Relaxed structures: Hf2V3Co

A uniaxial stress strained Hf2V3Co along [11-20]. Positive strain is tensile. Indices refer to the conventional cell of the ordered crystal (R-3m). On the cubic axes of the simpler crystal in which V and Co aren't told apart, [11-20] is of the type <110>. The atoms and the rest of the lattice relaxed, so that the only stress is the imposed one.

Hf2V3Co (R-3m), relaxed in optPBE-vdW (VASP):
{"group": "R-3m", "cell": {"a": 5.11, "c": 12.467}, "sites": [["Co", "3a", 0, 0, 0], ["Hf", "6c", 0, 0, 0.3743], ["V", "9d", 0, 0.5, 0.5]]}

Hf2V3Co (R-3m), relaxed in HSE06 (our DFT code):
{"group": "R-3m", "cell": {"a": 5.121, "c": 12.178}, "sites": [["Co", "3a", 0, 0, 0], ["Hf", "6c", 0, 0, 0.3749], ["V", "9d", 0, 0.5, 0.5]]}

Hf2V3Co (R-3m), relaxed in HSEsol (our DFT code):
{"group": "R-3m", "cell": {"a": 5.074, "c": 12.084}, "sites": [["Co", "3a", 0, 0, 0], ["Hf", "6c", 0, 0, 0.3746], ["V", "9d", 0, 0.5, 0.5]]}

Hf2V3Co (R-3m), -2% uniaxial strain along [11-20], relaxed in r2SCAN (our DFT code):
{"group": "C2/m", "cell": {"a": 8.83, "b": 4.994, "c": 5.091, "beta": 124.96}, "sites": [["Co", "2a", 0, 0, 0], ["Hf", "4i", 0.1249, 0.5, 0.3726], ["V", "2c", 0, 0, 0.5], ["V", "4e", 0.25, 0.25, 0]]}

Hf2V3Co (R-3m), -2% uniaxial strain along [11-20], relaxed in PBEsol (our DFT code):
{"group": "C2/m", "cell": {"a": 8.769, "b": 4.939, "c": 5.069, "beta": 125.04}, "sites": [["Co", "2a", 0, 0, 0], ["Hf", "4i", 0.1251, 0.5, 0.8779], ["V", "2c", 0, 0, 0.5], ["V", "4f", 0.25, 0.25, 0.5]]}

Hf2V3Co (R-3m), -2% uniaxial strain along [11-20], relaxed in optPBE-vdW (VASP):
{"group": "C2/m", "cell": {"a": 8.893, "b": 5.008, "c": 5.13, "beta": 125.12}, "sites": [["Co", "2a", 0, 0, 0], ["Hf", "4i", 0.1249, 0.5, 0.8773], ["V", "2c", 0, 0, 0.5], ["V", "4f", 0.25, 0.25, 0.5]]}

Hf2V3Co (R-3m), -2% uniaxial strain along [11-20], relaxed in HSE06 (our DFT code):
{"group": "C2/m", "cell": {"a": 8.731, "b": 5.018, "c": 5.05, "beta": 124.08}, "sites": [["Co", "2a", 0, 0, 0], ["Hf", "4i", 0.1244, 0.5, 0.3732], ["V", "2c", 0, 0, 0.5], ["V", "4e", 0.25, 0.25, 0]]}

Hf2V3Co (R-3m), -1% uniaxial strain along [11-20], relaxed in r2SCAN (our DFT code):
{"group": "C2/m", "cell": {"a": 8.786, "b": 5.045, "c": 5.075, "beta": 124.87}, "sites": [["Co", "2a", 0, 0, 0], ["Hf", "4i", 0.1253, 0.5, 0.3735], ["V", "2c", 0, 0, 0.5], ["V", "4e", 0.25, 0.25, 0]]}

Hf2V3Co (R-3m), -1% uniaxial strain along [11-20], relaxed in PBEsol (our DFT code):
{"group": "C2/m", "cell": {"a": 8.75, "b": 4.99, "c": 5.052, "beta": 125.17}, "sites": [["Co", "2a", 0, 0, 0], ["Hf", "4i", 0.1255, 0.5, 0.8778], ["V", "2c", 0, 0, 0.5], ["V", "4f", 0.25, 0.25, 0.5]]}

Hf2V3Co (R-3m), -1% uniaxial strain along [11-20], relaxed in optPBE-vdW (VASP):
{"group": "C2/m", "cell": {"a": 8.863, "b": 5.059, "c": 5.112, "beta": 125.17}, "sites": [["Co", "2a", 0, 0, 0], ["Hf", "4i", 0.1253, 0.5, 0.3734], ["V", "2c", 0, 0, 0.5], ["V", "4e", 0.25, 0.25, 0]]}

Hf2V3Co (R-3m), -1% uniaxial strain along [11-20], relaxed in HSE06 (our DFT code):
{"group": "C2/m", "cell": {"a": 8.686, "b": 5.069, "c": 5.036, "beta": 124.01}, "sites": [["Co", "2a", 0, 0, 0], ["Hf", "4i", 0.1247, 0.5, 0.3741], ["V", "2c", 0, 0, 0.5], ["V", "4e", 0.25, 0.25, 0]]}

Hf2V3Co (R-3m), -1% uniaxial strain along [11-20], relaxed in HSEsol (our DFT code):
{"group": "C2/m", "cell": {"a": 8.62, "b": 5.022, "c": 4.996, "beta": 124.12}, "sites": [["Co", "2a", 0, 0, 0], ["Hf", "4i", 0.125, 0.5, 0.3739], ["V", "2c", 0, 0, 0.5], ["V", "4e", 0.25, 0.25, 0]]}

Hf2V3Co (R-3m), +1% uniaxial strain along [11-20], relaxed in r2SCAN (our DFT code):
{"group": "C2/m", "cell": {"a": 8.705, "b": 5.147, "c": 5.047, "beta": 124.72}, "sites": [["Co", "2a", 0, 0, 0], ["Hf", "4i", 0.126, 0.5, 0.3751], ["V", "2c", 0, 0, 0.5], ["V", "4e", 0.25, 0.25, 0]]}

Hf2V3Co (R-3m), +1% uniaxial strain along [11-20], relaxed in PBEsol (our DFT code):
{"group": "C2/m", "cell": {"a": 8.681, "b": 5.09, "c": 5.021, "beta": 125.14}, "sites": [["Co", "2a", 0, 0, 0], ["Hf", "4i", 0.1263, 0.5, 0.3749], ["V", "2c", 0, 0, 0.5], ["V", "4e", 0.25, 0.25, 0]]}

Hf2V3Co (R-3m), +1% uniaxial strain along [11-20], relaxed in optPBE-vdW (VASP):
{"group": "C2/m", "cell": {"a": 8.778, "b": 5.161, "c": 5.081, "beta": 125.02}, "sites": [["Co", "2a", 0, 0, 0], ["Hf", "4i", 0.1261, 0.5, 0.3751], ["V", "2c", 0, 0, 0.5], ["V", "4e", 0.25, 0.25, 0]]}

Hf2V3Co (R-3m), +1% uniaxial strain along [11-20], relaxed in HSE06 (our DFT code):
{"group": "C2/m", "cell": {"a": 8.598, "b": 5.172, "c": 5.009, "beta": 123.86}, "sites": [["Co", "2a", 0, 0, 0], ["Hf", "4i", 0.1255, 0.5, 0.3756], ["V", "2c", 0, 0, 0.5], ["V", "4e", 0.25, 0.25, 0]]}

Hf2V3Co (R-3m), +1% uniaxial strain along [11-20], relaxed in HSEsol (our DFT code):
{"group": "C2/m", "cell": {"a": 8.531, "b": 5.124, "c": 4.968, "beta": 123.91}, "sites": [["Co", "2a", 0, 0, 0], ["Hf", "4i", 0.1257, 0.5, 0.3753], ["V", "2c", 0, 0, 0.5], ["V", "4e", 0.25, 0.25, 0]]}

Hf2V3Co (R-3m), +2% uniaxial strain along [11-20], relaxed in r2SCAN (our DFT code):
{"group": "C2/m", "cell": {"a": 8.667, "b": 5.198, "c": 5.034, "beta": 124.67}, "sites": [["Co", "2a", 0, 0, 0], ["Hf", "4i", 0.1263, 0.5, 0.3758], ["V", "2c", 0, 0, 0.5], ["V", "4e", 0.25, 0.25, 0]]}

Hf2V3Co (R-3m), +2% uniaxial strain along [11-20], relaxed in PBEsol (our DFT code):
{"group": "C2/m", "cell": {"a": 8.642, "b": 5.141, "c": 5.007, "beta": 125.07}, "sites": [["Co", "2a", 0, 0, 0], ["Hf", "4i", 0.1266, 0.5, 0.3756], ["V", "2c", 0, 0, 0.5], ["V", "4e", 0.25, 0.25, 0]]}

Hf2V3Co (R-3m), +2% uniaxial strain along [11-20], relaxed in optPBE-vdW (VASP):
{"group": "C2/m", "cell": {"a": 8.739, "b": 5.212, "c": 5.067, "beta": 124.96}, "sites": [["Co", "2a", 0, 0, 0], ["Hf", "4i", 0.1265, 0.5, 0.3759], ["V", "2c", 0, 0, 0.5], ["V", "4e", 0.25, 0.25, 0]]}

Hf2V3Co (R-3m), +2% uniaxial strain along [11-20], relaxed in HSE06 (our DFT code):
{"group": "C2/m", "cell": {"a": 8.56, "b": 5.223, "c": 4.998, "beta": 123.82}, "sites": [["Co", "2a", 0, 0, 0], ["Hf", "4i", 0.1258, 0.5, 0.3763], ["V", "2c", 0, 0, 0.5], ["V", "4e", 0.25, 0.25, 0]]}

Hf2V3Co (R-3m), +2% uniaxial strain along [11-20], relaxed in HSEsol (our DFT code):
{"group": "C2/m", "cell": {"a": 8.493, "b": 5.175, "c": 4.957, "beta": 123.88}, "sites": [["Co", "2a", 0, 0, 0], ["Hf", "4i", 0.126, 0.5, 0.376], ["V", "2c", 0, 0, 0.5], ["V", "4e", 0.25, 0.25, 0]]}

Hf2V3Co (R-3m), +2% uniaxial strain along [11-20], other dimensions held, relaxed in r2SCAN (our DFT code):
{"group": "C2/m", "cell": {"a": 8.744, "b": 5.198, "c": 5.06, "beta": 124.79}, "sites": [["Co", "2a", 0, 0, 0], ["Hf", "4i", 0.1261, 0.5, 0.3757], ["V", "2c", 0, 0, 0.5], ["V", "4e", 0.25, 0.25, 0]]}

Hf2V3Co (R-3m), +2% uniaxial strain along [11-20], other dimensions held, relaxed in PBEsol (our DFT code):
{"group": "C2/m", "cell": {"a": 8.721, "b": 5.141, "c": 5.036, "beta": 125.22}, "sites": [["Co", "2a", 0, 0, 0], ["Hf", "4i", 0.1265, 0.5, 0.3755], ["V", "2c", 0, 0, 0.5], ["V", "4e", 0.25, 0.25, 0]]}

Hf2V3Co (R-3m), +2% uniaxial strain along [11-20], other dimensions held, relaxed in optPBE-vdW (VASP):
{"group": "C2/m", "cell": {"a": 8.818, "b": 5.212, "c": 5.096, "beta": 125.07}, "sites": [["Co", "2a", 0, 0, 0], ["Hf", "4i", 0.1264, 0.5, 0.3757], ["V", "2c", 0, 0, 0.5], ["V", "4e", 0.25, 0.25, 0]]}

Hf2V3Co (R-3m), +2% uniaxial strain along [11-20], other dimensions held, relaxed in HSE06 (our DFT code):
{"group": "C2/m", "cell": {"a": 8.641, "b": 5.223, "c": 5.022, "beta": 123.93}, "sites": [["Co", "2a", 0, 0, 0], ["Hf", "4i", 0.1256, 0.5, 0.3762], ["V", "2c", 0, 0, 0.5], ["V", "4e", 0.25, 0.25, 0]]}

Hf2V3Co (R-3m), +2% uniaxial strain along [11-20], other dimensions held, relaxed in HSEsol (our DFT code):
{"group": "C2/m", "cell": {"a": 8.574, "b": 5.175, "c": 4.981, "beta": 124.01}, "sites": [["Co", "2a", 0, 0, 0], ["Hf", "4i", 0.1258, 0.5, 0.3759], ["V", "2c", 0, 0, 0.5], ["V", "4e", 0.25, 0.25, 0]]}
